InAlBSb3 (Pmn21)

InAlBSb3 was derived from InAlBP3 (Pmn21; itself made from AlP by substitution) by replacing P by Sb.

How was it computed?
Our DFT code relaxed the cell in r2SCAN, with our DFT code's soft PAW datasets, plane waves to 500 eV, Gaussian smearing of 0.02 eV. That geometry also served for the hybrid HSE06 (our DFT code).

Computing times, on virtual CPUs of a shared AMD EPYC server
Method | k-points | One run
r2SCAN (our DFT code) | 6×2×4 | 1.7 min on 1 CPU
r2SCAN+D3(BJ)-ATM (our DFT code) | 6×2×4 | 58 s on 1 CPU
B1WC (VASP) | 3×1×2 | not given
HSE06 (our DFT code) | 5×2×3 | 1.9 min on 2 CPUs
One run is the wall time to compute the 12-atom cell from scratch, at fixed geometry with those k-points, plus any analysis of its bands, orbitals and charges, which differs between methods. Semilocal runs correct the energies, forces and stresses of HSE06 (our DFT code) for a coarse k-mesh, and a single run's time leaves them out.

Spin-orbit coupling is left out of the properties listed below, though the crystal holds Sb. For the thermal conductivity, force constants were fitted to randomly displaced supercells, with k-meshes of their own, for the phonons' Boltzmann equation with three-phonon, four-phonon and isotope scattering. The crystal is perfect, ordered and at its 0 K volume, and conduction and scattering by electrons are left out. With r2SCAN or PBEsol, half of about 90 measured crystals came within a fifth and nine in ten within a factor of 2, not counting the softest and most anharmonic, for which no value is given. A random alloy can conduct several times less than an ordered one, and tens of times less if its masses differ widely. A learned potential lacks long-range dipole forces, and is typically 10 to 25% from DFT. The HSE06 k-mesh is coarse, which can put its gap about 0.05 eV off.

Where are the atoms?
The crystal is orthorhombic (Pmn21). Its primitive cell in POSCAR format:
InAlBSb3
1.0
4.2059 0 0
0 12.8922 0
0 0 5.9544
B Al Sb In
2 2 6 2
Direct
0.5 0.4339 0.5198
0 0.5661 0.0198
0 0.9058 0.9891
0.5 0.0942 0.4891
0.5 0.559 0.8019
0.5 0.9216 0.7319
0 0.0785 0.2319
0.5 0.2766 0.7016
0 0.441 0.3019
0 0.7234 0.2016
0.5 0.7309 0.5057
0 0.2691 0.0057

What does the calculation predict?
Method | Band gap (eV) | Formation energy (eV/atom) | Volume per atom (Å³) | Mean lattice thermal conductivity at 300 K (W/(m K))
r2SCAN | 0.33 | 0.082 | 26.91 | 12.6
HSE06 | 0.67 | n/a | n/a | n/a

In r2SCAN the valence edge is mainly Sb p; the conduction edge is mainly B s and Sb s. optPBE-vdW typically makes a semiconductor's gap 1.0 eV too narrow. OptPBE-vdW in the program VASP disagrees on the band gap, giving 0.00 eV. PBEsol in our DFT code disagrees on the band gap, giving 0.00 eV.

What is known of its stability?
At 0 K, r2SCAN finds no imaginary vibration at the zone centre. In r2SCAN it is unstable against its elements.